Li8S (Immm)

Li8S was modelled from Ag8S (Imm2) by replacing Ag by Li.

How was it computed?
GPAW relaxed the cell in PBEsol, with GPAW's PBE PAW data sets, plane waves to 550 eV, Gaussian smearing of 0.1 eV.

Computing times, on virtual CPUs of a shared Intel Xeon server
Method | k-points | One run
PBEsol (GPAW) | 6×6×6 | 70 s on 2 CPUs
TPSS (VASP) | 6×6×6 | not given
One run is the wall time to compute the 9-atom cell from scratch, at fixed geometry with those k-points, plus any analysis of its bands, orbitals and charges, which differs between methods.

A machine-learned potential finds that this structure, once disturbed, distorts and gains at least 30 meV per atom. The formation energy's elemental references include the S8 molecule. The density of states is a broadened average over interpolated bands, and can be 20% or more from the value at the Fermi level itself.

Where are the atoms?
The crystal is orthorhombic (Immm). Its primitive cell in POSCAR format:
Li8S
1.0
-3.3449 3.7473 3.6871
3.3449 -3.7473 3.6871
3.3449 3.7473 -3.6871
S Li
1 8
Direct
0.8889 0.8889 0
0.6145 0.3889 0.2257
0.1632 0.3889 0.7743
0.6685 0.9129 0.2445
0.6685 0.424 0.7555
0.5812 0.8889 0.6923
0.1966 0.8889 0.3077
0.1093 0.8648 0.7555
0.1093 0.3538 0.2445

What does the calculation predict?
Method | Formation energy (eV/atom) | Volume per atom (Å³) | Density of states at E_F (states/eV per atom)
PBEsol | −0.337 | 20.54 | 0.34

It has no band gap in PBEsol. The machine-learned potential MACE-MPA-0 has no result, as it relaxes the crystal to another structure.